Crystal record: CsRb3V2F12 (P-4m2)

The starting structure is that of RbK3Mn2F12 (P-4m2), with Mn replaced by V, Rb replaced by Cs, and K replaced by Rb.

VASP relaxed the atoms and the lattice in PBE+U, with PBE PAW potentials (F, V_pv, Rb_sv, Cs_sv), a 520 eV cutoff, Gaussian smearing of 0.05 eV, U = 3.25 eV on V d and 4×4×3 k-points along the computed cell's own vectors. r2SCAN was run once at that geometry, with no U, from the same starting spins. The spins are collinear and spin–orbit coupling is left out, so no moment has an orbital part. An atom's moment is the part within a sphere round it, so the atoms' moments needn't add up to the cell's. In a test, such moments on V to Ni lay typically 0.2 to 0.4 μB from measured ordered moments. In a test, a search of spin orders like the one below ended with antiparallel spins for three in four known antiferromagnets, and with parallel ones for seven in eight ferromagnets.

Computing times, on virtual CPUs of a shared Intel Xeon server
Method | k-points | Work | Runs | Total CPU time
PBE+U (VASP) | 4×4×3 | 1 cell of 18 atoms, relaxed | 5 | 1.8 h
r2SCAN (VASP) | 4×4×3 | 1 cell of 18 atoms, fixed geometry | 1 | 88 min
A total includes any relaxation, mostly from another method's geometry, and further runs for band edges, spin states, other properties or references, whose cells and meshes can differ.

The PBE+U formation energy is against the pure elements, each relaxed by the same method but with no U on V. It includes the fitted corrections of Wang et al. (2021) that the Materials Project uses: −0.462 eV for each F and −1.700 eV for each V. In a test on known compounds, such values lay typically 0.05 eV per atom from measured enthalpies, and over 0.18 in one case of ten. It doesn't show whether the crystal is stable against other compounds.

The crystal is tetragonal (P-4m2). Its 18-atom cell in JSON:
{"lattice_angstrom": [[6.236, 0.0, 0.0], [0.0, 6.236, 0.0], [0.0, 0.0, 9.0472]], "species": ["F", "F", "F", "F", "F", "F", "F", "F", "F", "F", "F", "F", "V", "V", "Rb", "Rb", "Rb", "Cs"], "fractional": [[0.5, 0.0, 0.5462], [0.0, 0.5, 0.0333], [0.791, 0.7161, 0.243], [0.2839, 0.209, 0.757], [0.209, 0.7161, 0.243], [0.7161, 0.209, 0.757], [0.5, 0.0, 0.9667], [0.0, 0.5, 0.4538], [0.209, 0.2839, 0.243], [0.7161, 0.791, 0.757], [0.791, 0.2839, 0.243], [0.2839, 0.791, 0.757], [0.5, 0.0, 0.7571], [0.0, 0.5, 0.2429], [0.0, 0.0, 0.0], [0.5, 0.5, 0.0], [0.0, 0.0, 0.5], [0.5, 0.5, 0.5]]}

Spin moments in μB, in the same order of atoms:
PBE+U: 0.01 0.01 −0.01 −0.01 −0.01 −0.01 0.01 0.01 −0.01 −0.01 −0.01 −0.01 0.98 0.98 0.00 0.00 0.00 0.00
r2SCAN: 0.01 0.01 −0.01 −0.01 −0.01 −0.01 0.01 0.01 −0.01 −0.01 −0.01 −0.01 0.96 0.96 0.00 0.00 0.00 0.00

Net spin moment of the 18-atom cell: PBE+U gives 2.00 μB, r2SCAN gives 2.00 μB
Formation energy: PBE+U gives −3.180 eV/atom
Volume: PBE+U gives 19.55 Å³ per atom

In PBE+U the state given has parallel spins, and a gap at the computed k-points. Its spins started with sizes of 3 μB on V. The crystal was first relaxed from a start with parallel spins, and one other pattern of signs was then tried at that geometry. The first state is the one given. The other had antiparallel spins that cancel, and lay within 1 meV per atom of V of it, above or below. So small a difference leaves the true order open. The relaxation kept the symmetry of the atoms and their starting spins. Any distortions of under 0.02 Å were then averaged out.